Crystal record: Pt2Co3Rh (Pmm2)

This crystal was derived from Ir2Co3Ag (Pmm2; itself made from Ir by substitution) by replacing Ag by Rh, then replacing Ir by Pt.

Method
We optimised the atoms and lattice with plane-wave r2SCAN in VASP, keeping the symmetry. We then ran LDA (GPAW) on the result. For comparison we relaxed it with PBEsol (VASP) and the machine-learned potential MACE-MPA-0.

Computing times, on virtual CPUs of a shared AMD EPYC server
Method | k-points | One run
r2SCAN (VASP) | 15×11×5 | not given
PBEsol (VASP) | 15×11×5 | not given
LDA (GPAW) | 15×11×5 | 6 min on 8 CPUs
MACE-MPA-0 | n/a | under 1 s on 1 CPU
PBEsol+DMFT (w2dynamics) | 14×10×4 | not given
One run is the wall time to compute the 6-atom cell from scratch, at fixed geometry with those k-points, plus any analysis of its bands, orbitals and charges, which differs between methods. DMFT's k-points and times are for primitive cells, which can have fewer atoms, and one run covers its bands and all the iterations of its loop.

r2SCAN tends to overstate a metal's moments. Optical values are for the mean permittivity over polarisations, from direct transitions, broadened by 0.1 eV or more, and lack excitons, local fields and phonons. They have a k-mesh of their own (24×18×8), which can leave them a few per cent off. Free electrons have Gaussian fillings of 0.2 eV here, and an assumed damping of 0.1 eV. In tests on known metals, the reflectance of orange or red light was typically 5 points off, but up to 30 in coloured ones such as copper and gold. In tests on known crystals, the index and extinction at 193 nm were typically 0.1 off, and at times 0.6. Bulk Pt2Co3Rh was computed with parallel spins. At its relaxed geometry under PBEsol, one antiparallel start ends about 75 meV per magnetic atom higher, and no other order was tried.

Properties
Formation energy (eV/atom): r2SCAN gives −0.058, PBEsol gives 0.011, MACE-MPA-0 gives −0.016
Spin moment per atom (μB): r2SCAN gives 1.32, PBEsol gives 1.11, LDA gives 1.10
Volume per atom (Å³): r2SCAN gives 13.19, PBEsol gives 12.72, MACE-MPA-0 gives 13.37
Reflectance at 589 nm (%): r2SCAN gives 68.5, PBEsol gives 72.4
Refractive index at 589 nm: r2SCAN gives 2.69, PBEsol gives 2.67
Extinction coefficient at 193 nm: r2SCAN gives 1.70, PBEsol gives 1.73

It has no band gap in r2SCAN, and the states at the Fermi level are mainly Co d and Pt d. Dynamical mean-field theory (PBEsol+DMFT in w2dynamics; U = 7.3 eV and J = 0.88 eV on Co d; U = 4.5 eV and J = 0.67 eV on Rh d) describes the paramagnet at 600 K. Such results depend on U and J. The paramagnet is a metal whose quasiparticles are damped, so its mass enhancement is rough. It has a mass enhancement of 2.5 and unscreened d moments of up to 1.2 μB.

Stability
At 0 K, MACE-MPA-0 finds no imaginary vibration in a supercell of 48 atoms.

Structure
The crystal is orthorhombic (Pmm2). Its primitive cell in extended XYZ format, in Å:
6
Lattice="2.6917 0 0 0 3.5737 0 0 0 8.2288" pbc="T T T"
Co 0 0 0.145
Co 1.346 1.787 1.372
Co 1.346 1.787 3.991
Rh 0 0 2.651
Pt 0 0 5.378
Pt 1.346 1.787 7.034